Relaxed structures: TiNbW2Al12

In TiNbW2Al12, one Al atom in 24 (next to 8 Al, 1 Nb, 1 Ti and 2 W) was replaced by Ga or Hg. All runs used one cell of 32 atoms, in which the atoms and the lattice relaxed.

TiNbW2Al12 (Fmmm), relaxed in PBEsol:
{"group": "Fmmm", "cell": {"a": 7.599, "b": 7.61, "c": 16.78}, "sites": [["Al", "8e", 0.25, 0.25, 0], ["Al", "8i", 0, 0, 0.249], ["Al", "16m", 0, 0.249, 0.3744], ["Al", "16n", 0.2489, 0, 0.3744], ["Nb", "4a", 0, 0, 0], ["Ti", "4b", 0, 0, 0.5], ["W", "8f", 0.25, 0.25, 0.25]]}

Ga substituting for Al (next to 8 Al, 1 Nb, 1 Ti and 2 W) in TiNbW2Al12 (Fmmm), 1 in 24, relaxed in PBEsol:
32
Lattice="7.5818 0 0.0002 0 -7.615 0 3.7907 0 -8.3912" pbc="T T T"
Al 5.662 -5.711 -8.376
Al 9.454 -1.904 -8.375
Al 9.482 -7.604 -6.306
Ga 3.773 -5.711 -6.287
Al 7.589 -5.711 -6.297
Al 5.68 -3.805 -6.303
Al 9.482 -3.819 -6.306
Al 3.8 -1.904 -6.307
Al 7.571 -1.904 -6.308
Al 5.68 -0.002 -6.303
Al 7.584 -7.612 -4.197
Ti 1.897 -5.711 -4.194
Nb 5.688 -5.711 -4.191
Al 3.794 -3.801 -4.184
Al 7.584 -3.81 -4.197
Nb 1.899 -1.904 -4.203
Ti 5.686 -1.904 -4.201
Al 3.794 -0.006 -4.184
Al 1.892 -7.609 -2.088
Al 3.782 -5.711 -2.092
Al 7.592 -5.711 -2.083
Al 1.892 -3.814 -2.088
Al 5.691 -3.799 -2.088
Al 3.8 -1.904 -2.084
Al 7.575 -1.904 -2.095
Al 5.691 -0.009 -2.088
W 3.788 -7.581 0.001
Al 5.707 -5.711 -0.023
W 3.788 -3.842 0.001
W 7.582 -3.775 -0.006
Al 1.917 -1.904 -0.017
W 7.582 -0.032 -0.006

Hg substituting for Al (next to 8 Al, 1 Nb, 1 Ti and 2 W) in TiNbW2Al12 (Fmmm), 1 in 24, relaxed in PBEsol:
32
Lattice="7.5882 0 0.0032 0 -7.6284 0 3.7906 0 -8.4553" pbc="T T T"
W 7.582 -7.625 -8.45
W 7.582 -3.817 -8.45
Al 5.653 -5.721 -8.448
Al 9.458 -1.907 -8.446
Hg 3.759 -5.721 -6.352
Al 3.803 -1.907 -6.358
Al 7.59 -5.721 -6.334
Al 5.694 -3.798 -6.341
Al 9.47 -3.798 -6.349
Al 7.57 -1.907 -6.335
Al 5.694 -0.016 -6.341
Al 9.47 -0.016 -6.349
Al 3.799 -7.624 -4.22
Nb 5.734 -5.721 -4.167
Ti 9.446 -5.721 -4.17
Al 3.799 -3.819 -4.22
Al 7.592 -3.81 -4.215
Nb 1.91 -1.907 -4.244
Ti 5.684 -1.907 -4.239
Al 7.592 -0.004 -4.215
Al 1.888 -7.627 -2.108
Al 3.785 -5.721 -2.104
Al 7.6 -5.721 -2.073
Al 1.888 -3.816 -2.108
Al 5.703 -3.802 -2.104
Al 3.804 -1.907 -2.121
Al 7.582 -1.907 -2.126
Al 5.703 -0.012 -2.104
Al 5.719 -5.721 -0.026
W 7.588 -3.706 -0.042
Al 1.92 -1.907 -0.03
W 7.588 -0.108 -0.042
